Crystal record: C8H2I4O4 (C2/m)

This crystal was modelled from C8H2Br4O4 (C2/m) by replacing Br by I.

How was it computed?
rVV10: plane-wave DFT (our DFT code), gave the structure
HSE06+D3(BJ): hybrid DFT (VASP), at the rVV10 geometry

Computing times, on virtual CPUs of a shared AMD EPYC server
Method | k-points | One run
rVV10 (our DFT code) | 4×4×4 | 62 s on 1 CPU
r2SCAN+D3(BJ) (VASP) | 4×4×4 | not given
HSEsol (VASP) | 2×2×2 | not given
HSE06+D3(BJ) (VASP) | 2×2×2 | not given
HSE06+BSE (VASP) | 4×4×5 | not given
One run is the wall time to compute the 18-atom cell from scratch, at fixed geometry with those k-points, plus any analysis of its bands, orbitals and charges, which differs between methods. The time of a method with +BSE in its name includes its semilocal bands and screening, but not the run whose gap it borrows.

The cell's proportions changed by 44% as it relaxed. Spin-orbit coupling is left out of the properties listed below, though the crystal holds I. The formation energy's elemental references include diamond-cubic C and the I2 molecule.

Where are the atoms?
The crystal is monoclinic (C2/m). Its primitive cell in POSCAR format:
C8H2I4O4
1.0
4.4601 -5.4216 -0.4563
4.4601 5.4216 -0.4563
-2.1322 0 7.6421
H C O I
2 8 4 4
Direct
0.9037 0.9037 0.5692
0.0963 0.0963 0.4308
0.6824 0.4568 0.0784
0.5432 0.3176 0.9216
0.3176 0.5432 0.9216
0.4568 0.6824 0.0784
0.6389 0.6389 0.155
0.3611 0.3611 0.845
0.7973 0.7973 0.311
0.2027 0.2027 0.689
0.789 0.789 0.4745
0.211 0.211 0.5255
0.9228 0.9228 0.28
0.0772 0.0772 0.72
0.9546 0.3996 0.2107
0.6004 0.0454 0.7893
0.0454 0.6004 0.7893
0.3996 0.9546 0.2107

What is known of its stability?
At 0 K, rVV10 finds no imaginary vibration at the zone centre.

What does the calculation predict?
Property | Method and value
Band gap (eV) | rVV10 gives 2.20, HSE06+D3(BJ) gives 3.38
Formation energy (eV/atom) | rVV10 gives −0.388
Volume per atom (Å³) | rVV10 gives 19.95
Bulk modulus (GPa) | rVV10 gives 14

In rVV10 the gap is direct; the valence edge is mainly I p; the conduction edge is mainly I p and C p. Local-orbital LDA in the program CP2K has no result, as its relaxation didn't settle in 14 steps. r2SCAN+D3(BJ) in our DFT code has no result, as its relaxation didn't settle in 14 steps. Excitons were added by the Bethe-Salpeter equation (HSE06+BSE, in VASP), on r2SCAN bands moved rigidly to the gap of HSE06+D3(BJ). In tests, such excitons' binding energies lay 10 to 90% above those of published calculations. The ions are held still. In a polar crystal their screening weakens the real binding, at times severalfold if it is well under 1 eV. In HSE06+BSE, the lowest direct exciton's binding energy is 1.19 eV. The binding energy counts from the smallest direct gap, and that exciton is dark or weak.